Crystal record: CsNaZn2Sb2 (P-3m1)

CsNaZn2Sb2 was modelled from CsNaCd2Sb2 (P-3m1) by replacing Cd by Zn.

Method
Structure relaxed by r2SCAN in our DFT code. Relaxed separately: the hybrid HSE06 (our DFT code), PBEsol (our DFT code) and the machine-learned potential SevenNet-l3i5.

Computing times, on virtual CPUs of a shared AMD EPYC server
Method | k-points | One run
r2SCAN (our DFT code) | 9×9×4 | 64 s on 1 CPU
PBEsol (our DFT code) | 9×9×4 | 40 s on 1 CPU
LAK (VASP) | 9×9×4 | not given
sX-LDA (VASP) | 5×5×2 | not given
HSE06 (our DFT code) | 9×9×4 | 48 s on 8 CPUs
SevenNet-l3i5 | n/a | under 1 s on 1 CPU
One run is the wall time to compute the 6-atom cell from scratch, at fixed geometry with those k-points, plus any analysis of its bands, orbitals and charges, which differs between methods.

Spin-orbit coupling is left out of the properties listed below, though the crystal holds Sb.

Properties
Band gap (eV): r2SCAN gives 0.97, HSE06 gives 1.25, PBEsol gives 0.54
Formation energy (eV/atom): r2SCAN gives −0.466, HSE06 gives −0.438, PBEsol gives −0.327, SevenNet-l3i5 gives −0.389
Volume per atom (Å³): r2SCAN gives 30.87, HSE06 gives 31.21, PBEsol gives 29.73, SevenNet-l3i5 gives 31.35
Bulk modulus (GPa): HSE06 gives 26, PBEsol gives 27, SevenNet-l3i5 gives 23
Harmonic-mean electron mass (m_e): r2SCAN gives 0.082, HSE06 gives 0.118, PBEsol gives 0.058
Harmonic-mean hole mass (m_e): r2SCAN gives 0.14, HSE06 gives 0.15, PBEsol gives 0.10

In r2SCAN the gap is nearly direct; the valence edge is mainly Sb p; the conduction edge is mainly Zn s and Sb s. LAK in the program VASP disagrees on the harmonic-mean electron mass, giving 0.455 m_e.

Stability
At 0 K, r2SCAN finds no imaginary vibration at the zone centre.

Structure
data_CsNaZn2Sb2
_symmetry_space_group_name_H-M 'P-3m1'
_symmetry_Int_Tables_number 164
_cell_length_a 4.521
_cell_length_b 4.521
_cell_length_c 10.462
_cell_angle_alpha 90
_cell_angle_beta 90
_cell_angle_gamma 120
loop_
_atom_site_label
_atom_site_fract_x
_atom_site_fract_y
_atom_site_fract_z
Na1 0 0 0.5
Zn1 0.3333 0.6667 0.3046
Sb1 0.6667 0.3333 0.2867
Cs1 0 0 0